Monoclinic Cu2As2SeS from first principles

This crystal was derived from CuAsS (Pnma) by making a 2 + 2 superlattice of S and Se (010) planes.

How was it computed?
We optimised the atoms and lattice with plane-wave r2SCAN in VASP, keeping the symmetry. We then ran MGGAC (VASP) on the result. For comparison we relaxed it with PBEsol (VASP) and the machine-learned potential MACE-MPA-0.

Computing times, on virtual CPUs of a shared Intel Xeon server
Method | k-points | One run
r2SCAN (VASP) | 5×4×3 | not given
r2SCAN (GPAW) | 5×4×3 | 8.3 min on 8 CPUs
PBEsol (VASP) | 5×4×3 | not given
MGGAC (VASP) | 5×4×3 | not given
HSE06 (VASP) | 6×4×4 | not given
MACE-MPA-0 | n/a | under 1 s on 1 CPU
One run is the wall time to compute the 24-atom cell from scratch, at fixed geometry with those k-points, plus any analysis of its bands, orbitals and charges, which differs between methods. HSE06 (VASP) takes its exact exchange from every second k-point along each axis.

The formation energy's elemental references include the S8 molecule. MGGAC is a meta-GGA whose exchange comes from a model hole and depends on the kinetic energy density alone. The density of states is a broadened average over interpolated bands, and can be 20% or more from the value at the Fermi level itself.

Where are the atoms?
{"space_group": "P21/c (No. 14)", "abc_angstrom": [7.695, 5.497, 11.532], "angles": [90, 90.13, 90], "sites": [["Se", "4e", 0.3725, 0.162, 0.1686], ["S", "4e", 0.121, 0.6692, 0.334], ["Cu", "4e", 0.3618, 0.4325, 0.3312], ["Cu", "4e", 0.1128, 0.9143, 0.1746], ["As", "4e", 0.3726, 0.1414, 0.4827], ["As", "4e", 0.1227, 0.6504, 0.0126]]}

What does the calculation predict?
Property | r2SCAN | PBEsol | MACE-MPA-0 | MGGAC
Band gap (eV) | 0.00 | 0.00 | n/a | 0.11
Formation energy (eV/atom) | −0.214 | −0.145 | −0.153 | n/a
Volume per atom (Å³) | 20.32 | 19.97 | 21.08 | n/a
Bulk modulus (GPa) | n/a | n/a | 55 | n/a
Density of states within 0.4 eV of E_F (states/eV per atom) | 0.10 | 0.13 | n/a | n/a

It has no band gap in r2SCAN, and the states at the Fermi level are mainly As p and Cu d.

What is known of its stability?
At 0 K, MACE-MPA-0 finds no imaginary vibration in a supercell of 48 atoms.